Relaxed structures: SnO2

In SnO2, one Sn atom in 16 was replaced by Mg, Ni or Zn. All runs used one cell of 48 atoms, in which the atoms and the lattice relaxed.

SnO2 (Pa-3), relaxed in N12 (VASP):
{"group": "Pa-3", "cell": {"a": 5.089}, "sites": [["O", "8c", 0.1608, 0.1608, 0.1608], ["Sn", "4b", 0, 0, 0.5]]}

SnO2 (Pa-3), relaxed in r2SCAN+rVV10 (our DFT code):
{"group": "Pa-3", "cell": {"a": 5.089}, "sites": [["O", "8c", 0.1599, 0.1599, 0.1599], ["Sn", "4b", 0, 0, 0.5]]}

Mg substituting for Sn in SnO2 (Pa-3), 1 in 16, spin-polarized, relaxed in r2SCAN (our DFT code):
{"group": "R-3", "cell": {"a": 14.438, "c": 8.816}, "sites": [["Mg", "3a", 0, 0, 0], ["O", "6c", 0, 0, 0.3415], ["O", "18f", 0.0003, 0.5005, 0.3399], ["O", "18f", 0.0208, 0.3848, 0.8882], ["O", "18f", 0.0233, 0.8851, 0.8872], ["O", "18f", 0.0305, 0.8122, 0.2185], ["O", "18f", 0.0543, 0.1971, 0.4473], ["Sn", "9e", 0, 0.5, 0], ["Sn", "18f", 0.0002, 0.7509, 0.9984], ["Sn", "18f", 0.0818, 0.9157, 0.668]]}

Mg substituting for Sn in SnO2 (Pa-3), 1 in 16, spin-polarized, relaxed in PBEsol (our DFT code):
{"group": "R-3", "cell": {"a": 14.474, "c": 8.829}, "sites": [["Mg", "3a", 0, 0, 0], ["O", "6c", 0, 0, 0.3423], ["O", "18f", 0.0002, 0.5005, 0.3394], ["O", "18f", 0.0209, 0.3845, 0.8886], ["O", "18f", 0.0234, 0.8856, 0.887], ["O", "18f", 0.0304, 0.812, 0.2188], ["O", "18f", 0.0543, 0.1972, 0.4477], ["Sn", "9e", 0, 0.5, 0], ["Sn", "18f", 0.0003, 0.7515, 0.998], ["Sn", "18f", 0.0816, 0.9153, 0.6684]]}

Mg substituting for Sn in SnO2 (Pa-3), 1 in 16, spin-polarized, relaxed in N12 (VASP):
{"group": "R-3", "cell": {"a": 14.399, "c": 8.794}, "sites": [["Mg", "3a", 0, 0, 0], ["O", "6c", 0, 0, 0.3417], ["O", "18f", 0.0002, 0.5006, 0.3394], ["O", "18f", 0.0216, 0.3851, 0.8886], ["O", "18f", 0.0235, 0.8858, 0.8876], ["O", "18f", 0.0302, 0.8116, 0.2189], ["O", "18f", 0.0546, 0.1971, 0.4475], ["Sn", "9e", 0, 0.5, 0], ["Sn", "18f", 0.0003, 0.7512, 0.9983], ["Sn", "18f", 0.0815, 0.9154, 0.6682]]}

Mg substituting for Sn in SnO2 (Pa-3), 1 in 16, spin-polarized, relaxed in r2SCAN+rVV10 (our DFT code):
{"group": "R-3", "cell": {"a": 14.403, "c": 8.797}, "sites": [["Mg", "3a", 0, 0, 0], ["O", "6c", 0, 0, 0.3421], ["O", "18f", 0.0003, 0.5005, 0.3404], ["O", "18f", 0.0207, 0.3847, 0.8881], ["O", "18f", 0.023, 0.8853, 0.8872], ["O", "18f", 0.0307, 0.8125, 0.2184], ["O", "18f", 0.0542, 0.1972, 0.4475], ["Sn", "9e", 0, 0.5, 0], ["Sn", "18f", 0.0002, 0.7509, 0.9984], ["Sn", "18f", 0.0817, 0.9157, 0.668]]}

Ni substituting for Sn in SnO2 (Pa-3), 1 in 16, relaxed in r2SCAN (our DFT code):
{"group": "R-3", "cell": {"a": 14.289, "c": 8.853}, "sites": [["Ni", "3a", 0, 0, 0], ["O", "6c", 0, 0, 0.3477], ["O", "18f", 0.0012, 0.5028, 0.6588], ["O", "18f", 0.0229, 0.8946, 0.8935], ["O", "18f", 0.0259, 0.3018, 0.2188], ["O", "18f", 0.03, 0.8105, 0.2231], ["O", "18f", 0.0527, 0.1986, 0.4505], ["Sn", "9e", 0, 0.5, 0], ["Sn", "18f", 0.0026, 0.2469, 0.9959], ["Sn", "18f", 0.0807, 0.9152, 0.669]]}

Ni substituting for Sn in SnO2 (Pa-3), 1 in 16, relaxed in PBEsol (our DFT code):
{"group": "R-3", "cell": {"a": 14.312, "c": 8.877}, "sites": [["Ni", "3a", 0, 0, 0], ["O", "6c", 0, 0, 0.3485], ["O", "18f", 0.0013, 0.5032, 0.6592], ["O", "18f", 0.0237, 0.8956, 0.8945], ["O", "18f", 0.0249, 0.2999, 0.2191], ["O", "18f", 0.03, 0.8106, 0.2238], ["O", "18f", 0.0525, 0.1992, 0.4515], ["Sn", "9e", 0, 0.5, 0], ["Sn", "18f", 0.003, 0.2465, 0.9952], ["Sn", "18f", 0.0799, 0.9143, 0.6694]]}

Ni substituting for Sn in SnO2 (Pa-3), 1 in 16, relaxed in N12 (VASP):
{"group": "R-3", "cell": {"a": 14.262, "c": 8.831}, "sites": [["Ni", "3a", 0, 0, 0], ["O", "6c", 0, 0, 0.3472], ["O", "18f", 0.0009, 0.5025, 0.6595], ["O", "18f", 0.0236, 0.8943, 0.8936], ["O", "18f", 0.0258, 0.3018, 0.219], ["O", "18f", 0.0299, 0.8101, 0.2232], ["O", "18f", 0.0529, 0.1984, 0.45], ["Sn", "9e", 0, 0.5, 0], ["Sn", "18f", 0.0024, 0.2469, 0.9959], ["Sn", "18f", 0.0808, 0.9154, 0.6688]]}

Ni substituting for Sn in SnO2 (Pa-3), 1 in 16, relaxed in r2SCAN+rVV10 (our DFT code):
{"group": "R-3", "cell": {"a": 14.256, "c": 8.833}, "sites": [["Ni", "3a", 0, 0, 0], ["O", "6c", 0, 0, 0.3481], ["O", "18f", 0.0012, 0.5028, 0.6584], ["O", "18f", 0.0226, 0.8946, 0.8935], ["O", "18f", 0.0258, 0.3018, 0.2187], ["O", "18f", 0.0302, 0.8108, 0.2231], ["O", "18f", 0.0525, 0.1989, 0.4509], ["Sn", "9e", 0, 0.5, 0], ["Sn", "18f", 0.0026, 0.2469, 0.9958], ["Sn", "18f", 0.0805, 0.9149, 0.6691]]}

Zn substituting for Sn in SnO2 (Pa-3), 1 in 16, spin-polarized, relaxed in r2SCAN (our DFT code):
{"group": "R-3", "cell": {"a": 14.4, "c": 8.831}, "sites": [["O", "6c", 0, 0, 0.344], ["O", "18f", 0, 0.4996, 0.3394], ["O", "18f", 0.0229, 0.8862, 0.8878], ["O", "18f", 0.0248, 0.3869, 0.8864], ["O", "18f", 0.0302, 0.8105, 0.2218], ["O", "18f", 0.053, 0.1977, 0.4485], ["Sn", "9e", 0, 0.5, 0], ["Sn", "18f", 0.0008, 0.2481, 0.9982], ["Sn", "18f", 0.0818, 0.916, 0.6683], ["Zn", "3a", 0, 0, 0]]}

Zn substituting for Sn in SnO2 (Pa-3), 1 in 16, spin-polarized, relaxed in PBEsol (our DFT code):
{"group": "R-3", "cell": {"a": 14.449, "c": 8.842}, "sites": [["O", "6c", 0, 0, 0.3443], ["O", "18f", 0.0001, 0.4998, 0.3393], ["O", "18f", 0.0236, 0.8866, 0.8878], ["O", "18f", 0.0236, 0.3861, 0.8875], ["O", "18f", 0.0304, 0.8111, 0.2208], ["O", "18f", 0.0535, 0.1976, 0.4485], ["Sn", "9e", 0, 0.5, 0], ["Sn", "18f", 0.0005, 0.248, 0.9996], ["Sn", "18f", 0.0815, 0.9156, 0.6686], ["Zn", "3a", 0, 0, 0]]}

Zn substituting for Sn in SnO2 (Pa-3), 1 in 16, spin-polarized, relaxed in N12 (VASP):
{"group": "R-3", "cell": {"a": 14.396, "c": 8.802}, "sites": [["O", "6c", 0, 0, 0.3432], ["O", "18f", 0.0003, 0.5003, 0.3389], ["O", "18f", 0.0224, 0.3855, 0.8881], ["O", "18f", 0.0237, 0.8853, 0.8869], ["O", "18f", 0.0302, 0.8111, 0.2201], ["O", "18f", 0.0542, 0.1972, 0.4477], ["Sn", "9e", 0, 0.5, 0], ["Sn", "18f", 0.0001, 0.2486, 0.0004], ["Sn", "18f", 0.0816, 0.9157, 0.6682], ["Zn", "3a", 0, 0, 0]]}

Zn substituting for Sn in SnO2 (Pa-3), 1 in 16, spin-polarized, relaxed in r2SCAN+rVV10 (our DFT code):
{"group": "R-3", "cell": {"a": 14.361, "c": 8.817}, "sites": [["O", "6c", 0, 0, 0.3447], ["O", "18f", 0, 0.5006, 0.6602], ["O", "18f", 0.0224, 0.8865, 0.8879], ["O", "18f", 0.0251, 0.3872, 0.8861], ["O", "18f", 0.0303, 0.8106, 0.222], ["O", "18f", 0.0527, 0.198, 0.4489], ["Sn", "9e", 0, 0.5, 0], ["Sn", "18f", 0.0009, 0.248, 0.9978], ["Sn", "18f", 0.0817, 0.9159, 0.6684], ["Zn", "3a", 0, 0, 0]]}
